Relaxed structures: Cu2InAlS4

Biaxial strain was applied to Cu2InAlS4 in the (001) plane. Positive strain is tensile. The atoms and the rest of the lattice relaxed, so that the only stress is the imposed one.

Cu2InAlS4 (I-4), relaxed in PBE (VASP):
{"group": "I-4", "cell": {"a": 5.454, "c": 10.898}, "sites": [["Al", "2b", 0, 0, 0.5], ["Cu", "2a", 0, 0, 0], ["Cu", "2d", 0, 0.5, 0.75], ["In", "2c", 0, 0.5, 0.25], ["S", "8g", 0.2315, 0.2605, 0.6172]]}

Cu2InAlS4 (I-4), -2% biaxial strain in the (001) plane, relaxed in PBE (VASP):
{"group": "I-4", "cell": {"a": 5.345, "c": 11.167}, "sites": [["Al", "2b", 0, 0, 0.5], ["Cu", "2a", 0, 0, 0], ["Cu", "2d", 0, 0.5, 0.75], ["In", "2c", 0, 0.5, 0.25], ["S", "8g", 0.2317, 0.2619, 0.6172]]}

Cu2InAlS4 (I-4), -1% biaxial strain in the (001) plane, relaxed in PBE (VASP):
{"group": "I-4", "cell": {"a": 5.399, "c": 11.033}, "sites": [["Al", "2b", 0, 0, 0.5], ["Cu", "2a", 0, 0, 0], ["Cu", "2d", 0, 0.5, 0.75], ["In", "2c", 0, 0.5, 0.25], ["S", "8g", 0.2316, 0.2612, 0.6172]]}

Cu2InAlS4 (I-4), +1% biaxial strain in the (001) plane, relaxed in PBE (VASP):
{"group": "I-4", "cell": {"a": 5.508, "c": 10.762}, "sites": [["Al", "2b", 0, 0, 0.5], ["Cu", "2a", 0, 0, 0], ["Cu", "2d", 0, 0.5, 0.75], ["In", "2c", 0, 0.5, 0.25], ["S", "8g", 0.2313, 0.2598, 0.6171]]}

Cu2InAlS4 (I-4), +2% biaxial strain in the (001) plane, relaxed in PBE (VASP):
{"group": "I-4", "cell": {"a": 5.563, "c": 10.625}, "sites": [["Al", "2b", 0, 0, 0.5], ["Cu", "2a", 0, 0, 0], ["Cu", "2d", 0, 0.5, 0.75], ["In", "2c", 0, 0.5, 0.25], ["S", "8g", 0.2312, 0.2591, 0.6171]]}

Cu2InAlS4 (I-4), +2% biaxial strain in the (001) plane, other dimensions held, relaxed in PBE (VASP):
{"group": "I-4", "cell": {"a": 5.563, "c": 10.898}, "sites": [["Al", "2b", 0, 0, 0.5], ["Cu", "2a", 0, 0, 0], ["Cu", "2d", 0, 0.5, 0.75], ["In", "2c", 0, 0.5, 0.25], ["S", "8g", 0.2312, 0.2582, 0.6172]]}
